Crystal record: Ga8NAs4Sb3 (P3m1)

The starting structure is that of GaAs (P6_3mc), with 1/8 of the As replaced by N and 3/8 of the As replaced by Sb in one ordered arrangement.

Method
VASP relaxed the cell in PBEsol, with PBE PAW potentials (N, Ga_d, As, Sb), a 520 eV cutoff, Gaussian smearing of 0.1 eV. A copy was also relaxed with the machine-learned potential PET-OMat-S.

Computing times, on virtual CPUs of a shared server
Method | k-points | One run
PBEsol (VASP) | 9×9×1 | 3.6 min on 2 CPUs
PET-OMat-S | n/a | under 1 s on 1 CPU
One run is the wall time to compute the 16-atom cell from scratch, at fixed geometry with those k-points, plus any analysis of its bands, orbitals and charges, which differs between methods.

A machine-learned potential finds that this structure, once disturbed, distorts and gains at least 48 meV per atom. The density of states is a broadened average over interpolated bands, and can be 20% or more from the value at the Fermi level itself.

Structure
The crystal is trigonal, P3m1 (No. 156), with a = 4.026 Å, c = 26.641 Å. Its sites are N 1b (1/3, 2/3, 0.9732); Ga 1a (0, 0, 0.2517), 1b (1/3, 2/3, 0.1115), 1a (0, 0, 0.4972), 1b (1/3, 2/3, 0.3740), 1a (0, 0, 0.7596), 1b (1/3, 2/3, 0.6203), 1a (0, 0, 0.9887), 1b (1/3, 2/3, 0.9011); As 1a (0, 0, 0.0821), 1a (0, 0, 0.3435), 1b (1/3, 2/3, 0.4666), 1a (0, 0, 0.5898); Sb 1b (1/3, 2/3, 0.2115), 1b (1/3, 2/3, 0.7197), 1a (0, 0, 0.8574).

Stability
At 0 K, PET-OMat-S finds it unstable, with imaginary vibration at the zone centre (down to 48i cm⁻¹).

Properties
Property | PBEsol | PET-OMat-S
Formation energy (eV/atom) | −0.087 | −0.102
Volume per atom (Å³) | 23.37 | 24.59
Density of states within 0.4 eV of E_F (states/eV per atom) | 0.12 | n/a

It has no band gap in PBEsol.